Relaxed structures: Mg2Sn2STe3

Biaxial strain was applied to Mg2Sn2STe3 in the (001) plane. Positive strain is tensile. Indices refer to the conventional cell of the ordered crystal (Pmmm). The atoms and the rest of the lattice relaxed, so that the only stress is the imposed one.

Mg2Sn2STe3 (Pmmm), +1.5% biaxial strain in the (001) plane, relaxed in PBEsol (VASP):
{"group": "Pmmm", "cell": {"a": 4.249, "b": 6.171, "c": 8.317}, "sites": [["Mg", "1a", 0, 0, 0], ["Mg", "1c", 0, 0, 0.5], ["S", "1g", 0, 0.5, 0.5], ["Sn", "2t", 0.5, 0.5, 0.273], ["Te", "1e", 0, 0.5, 0], ["Te", "2s", 0.5, 0, 0.2548]]}

Mg2Sn2STe3 (Pmmm), +3% biaxial strain in the (001) plane, relaxed in PBEsol (VASP):
{"group": "Pmmm", "cell": {"a": 4.312, "b": 6.262, "c": 8.235}, "sites": [["Mg", "1a", 0, 0, 0], ["Mg", "1c", 0, 0, 0.5], ["S", "1g", 0, 0.5, 0.5], ["Sn", "2t", 0.5, 0.5, 0.2732], ["Te", "1e", 0, 0.5, 0], ["Te", "2s", 0.5, 0, 0.2545]]}

Mg2Sn2STe3 (Pmmm), +4.5% biaxial strain in the (001) plane, relaxed in PBEsol (VASP):
{"group": "Pmmm", "cell": {"a": 4.375, "b": 6.353, "c": 8.164}, "sites": [["Mg", "1a", 0, 0, 0], ["Mg", "1c", 0, 0, 0.5], ["S", "1g", 0, 0.5, 0.5], ["Sn", "2t", 0.5, 0.5, 0.2734], ["Te", "1e", 0, 0.5, 0], ["Te", "2s", 0.5, 0, 0.2542]]}

Mg2Sn2STe3 (Pmmm), +4.5% biaxial strain in the (001) plane, other dimensions held, relaxed in PBEsol (VASP):
{"group": "Pmmm", "cell": {"a": 4.375, "b": 6.353, "c": 8.404}, "sites": [["Mg", "1a", 0, 0, 0], ["Mg", "1c", 0, 0, 0.5], ["S", "1g", 0, 0.5, 0.5], ["Sn", "2t", 0.5, 0.5, 0.2732], ["Te", "1e", 0, 0.5, 0], ["Te", "2s", 0.5, 0, 0.2553]]}
